Computed properties of Y3Sc2Ga2N7 (R-3m)

This crystal was built from Y3Sc2Al2N7 (R-3m; itself made from ScN by substitution) by replacing Al by Ga.

How was it computed?
r2SCAN: meta-GGA DFT, gave the structure
HSE06: hybrid DFT, at the r2SCAN geometry
PBEsol: plane-wave DFT, relaxed for itself

Computing times, on virtual CPUs of a shared AMD EPYC server
Method | k-points | One run
r2SCAN | 8×8×8 | 81 s on 1 CPU
PBEsol | 8×8×8 | 46 s on 1 CPU
r2SCAN+D3(BJ)-ATM | 8×8×8 | 44 s on 1 CPU
HSE06 | 5×5×5 | 39 s on 4 CPUs
PBE0 | 5×5×5 | 42 s on 4 CPUs
One run is the wall time to compute the 14-atom cell from scratch, at fixed geometry with those k-points, plus any analysis of its bands, orbitals and charges, which differs between methods.

Where are the atoms?
The crystal is trigonal (R-3m). Its primitive cell in POSCAR format:
Y3Sc2Ga2N7
1.0
1.6391 2.839 0
-1.6391 2.839 0
0 -1.8926 18.3095
N Ga Sc Y
7 2 2 3
Direct
0.6403 0.6403 0.9208
0.9217 0.9217 0.765
0.2127 0.2127 0.6381
0.5 0.5 0.5
0.7873 0.7873 0.3619
0.0783 0.0783 0.235
0.3597 0.3597 0.0792
0.5673 0.5673 0.7018
0.4327 0.4327 0.2982
0.8568 0.8568 0.5703
0.1432 0.1432 0.4297
0 0 0
0.2805 0.2805 0.8414
0.7195 0.7195 0.1586

What is known of its stability?
At 0 K, r2SCAN finds no imaginary vibration at the zone centre.

What does the calculation predict?
Property | r2SCAN | HSE06 | PBEsol
Band gap (eV) | 0.87 | 1.43 | 0.42
Formation energy (eV/atom) | −1.421 | n/a | −1.336
Volume per atom (Å³) | 12.17 | n/a | 11.97
Bulk modulus (GPa) | n/a | n/a | 190
Harmonic-mean electron mass (m_e) | 0.371 | n/a | 0.314

In r2SCAN the gap is indirect; the valence edge is mainly N p; the conduction edge is mainly Y d. PBE0 typically makes a semiconductor's gap 0.5 eV too wide. The hybrid PBE0 in a DFT program disagrees on the band gap, giving 2.10 eV.